Relaxed structures: Rb2LiAlF6

In Rb2LiAlF6, one Al atom in 6 was replaced by Si or In. All runs used one cell of 60 atoms, in which the atoms and the lattice relaxed.

Rb2LiAlF6 (P-3m1), relaxed in r2SCAN:
{"group": "P-3m1", "cell": {"a": 5.861, "c": 4.9}, "sites": [["Al", "1b", 0, 0, 0.5], ["F", "6i", 0.1422, 0.2844, 0.7232], ["Li", "1a", 0, 0, 0], ["Rb", "2d", "1/3", "2/3", 0.2308]]}

Rb2LiAlF6 (P-3m1), relaxed in r2SCAN+D3(BJ):
{"group": "P-3m1", "cell": {"a": 5.81, "c": 4.87}, "sites": [["Al", "1b", 0, 0, 0.5], ["F", "6i", 0.1433, 0.2867, 0.2759], ["Li", "1a", 0, 0, 0], ["Rb", "2d", "1/3", "2/3", 0.773]]}

Si substituting for Al in Rb2LiAlF6 (P-3m1), 1 in 6, spin-polarized, relaxed in r2SCAN:
{"group": "P-31m", "cell": {"a": 10.326, "c": 9.913}, "sites": [["Al", "1b", 0, 0, 0.5], ["Al", "2c", "1/3", "2/3", 0], ["Al", "2d", "1/3", "2/3", 0.5], ["F", "6k", 0, 0.1331, 0.8977], ["F", "6k", 0, 0.1396, 0.3884], ["F", "12l", 0.1932, 0.5268, 0.3896], ["F", "12l", 0.1938, 0.5264, 0.889], ["Li", "2e", 0, 0, 0.2553], ["Li", "4h", "1/3", "2/3", 0.2497], ["Rb", "6k", 0, 0.3359, 0.6217], ["Rb", "6k", 0, 0.3444, 0.136], ["Si", "1a", 0, 0, 0]]}

Si substituting for Al in Rb2LiAlF6 (P-3m1), 1 in 6, spin-polarized, relaxed in PBEsol:
{"group": "P-31m", "cell": {"a": 10.339, "c": 10.002}, "sites": [["Al", "1b", 0, 0, 0.5], ["Al", "2c", "1/3", "2/3", 0], ["Al", "2d", "1/3", "2/3", 0.5], ["F", "6k", 0, 0.1337, 0.898], ["F", "6k", 0, 0.14, 0.3889], ["F", "12l", 0.1928, 0.5264, 0.39], ["F", "12l", 0.1934, 0.526, 0.8895], ["Li", "2e", 0, 0, 0.2554], ["Li", "4h", "1/3", "2/3", 0.2497], ["Rb", "6k", 0, 0.3357, 0.6153], ["Rb", "6k", 0, 0.3456, 0.131], ["Si", "1a", 0, 0, 0]]}

Si substituting for Al in Rb2LiAlF6 (P-3m1), 1 in 6, spin-polarized, relaxed in r2SCAN+D3(BJ):
{"group": "P-31m", "cell": {"a": 10.223, "c": 9.843}, "sites": [["Al", "1b", 0, 0, 0.5], ["Al", "2c", "1/3", "2/3", 0], ["Al", "2d", "1/3", "2/3", 0.5], ["F", "6k", 0, 0.1345, 0.8969], ["F", "6k", 0, 0.1409, 0.3878], ["F", "12l", 0.192, 0.5254, 0.3889], ["F", "12l", 0.1926, 0.525, 0.8884], ["Li", "2e", 0, 0, 0.255], ["Li", "4h", "1/3", "2/3", 0.2497], ["Rb", "6k", 0, 0.3358, 0.6254], ["Rb", "6k", 0, 0.3434, 0.1388], ["Si", "1a", 0, 0, 0]]}

In substituting for Al in Rb2LiAlF6 (P-3m1), 1 in 6, relaxed in r2SCAN:
{"group": "P-31m", "cell": {"a": 10.193, "c": 9.924}, "sites": [["Al", "1b", 0, 0, 0.5], ["Al", "2c", "1/3", "2/3", 0], ["Al", "2d", "1/3", "2/3", 0.5], ["F", "6k", 0, 0.1421, 0.3909], ["F", "6k", 0, 0.1564, 0.8674], ["F", "12l", 0.1917, 0.5253, 0.3892], ["F", "12l", 0.192, 0.5253, 0.8891], ["In", "1a", 0, 0, 0], ["Li", "2e", 0, 0, 0.2582], ["Li", "4h", "1/3", "2/3", 0.2497], ["Rb", "6k", 0, 0.3325, 0.6311], ["Rb", "6k", 0, 0.3391, 0.1411]]}

In substituting for Al in Rb2LiAlF6 (P-3m1), 1 in 6, relaxed in PBEsol:
{"group": "P-31m", "cell": {"a": 10.203, "c": 9.99}, "sites": [["Al", "1b", 0, 0, 0.5], ["Al", "2c", "1/3", "2/3", 0], ["Al", "2d", "1/3", "2/3", 0.5], ["F", "6k", 0, 0.1424, 0.3912], ["F", "6k", 0, 0.1565, 0.8677], ["F", "12l", 0.1913, 0.5249, 0.3895], ["F", "12l", 0.1916, 0.525, 0.8894], ["In", "1a", 0, 0, 0], ["Li", "2e", 0, 0, 0.2579], ["Li", "4h", "1/3", "2/3", 0.2498], ["Rb", "6k", 0, 0.3318, 0.6274], ["Rb", "6k", 0, 0.3396, 0.1371]]}

In substituting for Al in Rb2LiAlF6 (P-3m1), 1 in 6, relaxed in r2SCAN+D3(BJ):
{"group": "P-31m", "cell": {"a": 10.106, "c": 9.865}, "sites": [["Al", "1b", 0, 0, 0.5], ["Al", "2c", "1/3", "2/3", 0], ["Al", "2d", "1/3", "2/3", 0.5], ["F", "6k", 0, 0.1432, 0.3905], ["F", "6k", 0, 0.1576, 0.867], ["F", "12l", 0.1906, 0.5242, 0.3888], ["F", "12l", 0.191, 0.5241, 0.8887], ["In", "1a", 0, 0, 0], ["Li", "2e", 0, 0, 0.2581], ["Li", "4h", "1/3", "2/3", 0.2497], ["Rb", "6k", 0, 0.3329, 0.6325], ["Rb", "6k", 0, 0.3387, 0.1427]]}
